Crystal record: SrTaO3 (P4/mbm)

The starting structure is a calculated one from the Alexandria database (agm002172476).

How was it computed?
Our DFT code relaxed the cell in r2SCAN, with our DFT code's soft PAW datasets, plane waves to 500 eV, Gaussian smearing of 0.1 eV. A copy was also relaxed with the hybrid HSE06 (our DFT code), PBEsol (VASP) and the machine-learned potential MACE-MPA-0.

Computing times, on virtual CPUs of a shared AMD EPYC server
Method | k-points | One run
r2SCAN (our DFT code) | 6×6×8 | 50 s on 1 CPU
r2SCAN (VASP) | 6×6×8 | not given
PBEsol (VASP) | 6×6×8 | not given
r2SCAN+D3(BJ)-ATM (our DFT code) | 6×6×8 | 28 s on 1 CPU
HSE06 (our DFT code) | 6×6×8 | 1.7 min on 4 CPUs
HISS+SOC (our DFT code) | 6×6×8 | 2.7 min on 16 CPUs
MACE-MPA-0 | n/a | under 1 s on 1 CPU
One run is the wall time to compute the 10-atom cell from scratch, at fixed geometry with those k-points, plus any analysis of its bands, orbitals and charges, which differs between methods.

HSE06 tends to make a metal's bands too wide and its moments too large, so a GGA is often nearer to measurement. The density of states is a broadened average over interpolated bands, and can be 20% or more from the value at the Fermi level itself.

Where are the atoms?
The crystal is tetragonal (P4/mbm). Its primitive cell in POSCAR format:
SrTaO3
1.0
5.6848 0 0
0 5.6848 0
0 0 4.0405
O Sr Ta
6 2 2
Direct
0 0 0.5
0.5 0.5 0.5
0.2252 0.7252 0
0.7748 0.2748 0
0.2748 0.2252 0
0.7252 0.7748 0
0 0.5 0.5
0.5 0 0.5
0 0 0
0.5 0.5 0

What is known of its stability?
At 0 K, PBEsol finds no imaginary vibration at the zone centre, though MACE-MPA-0 finds it unstable, with imaginary vibration in a supercell of 80 atoms (down to 79i cm⁻¹).

What does the calculation predict?
Property | r2SCAN | HSE06 | PBEsol | MACE-MPA-0
Formation energy (eV/atom) | −3.124 | −2.905 | −2.987 | −3.016
Volume per atom (Å³) | 13.06 | 13.01 | 12.96 | 13.37
Bulk modulus (GPa) | n/a | 190 | 185 | 170
Density of states within 0.4 eV of E_F (states/eV per atom) | 0.24 | 0.20 | 0.23 | n/a
Shear modulus (GPa) | n/a | 89 | 86 | 67
Debye temperature from elasticity (K) | n/a | 469 | 460 | 411

It has no band gap in r2SCAN, and the states at the Fermi level are mainly Ta d. It has none in HSE06 or HISS+SOC either.

What has been measured?
A sample of this composition has been made, with a cell that fits Pm-3m (Okuma et al., 2024).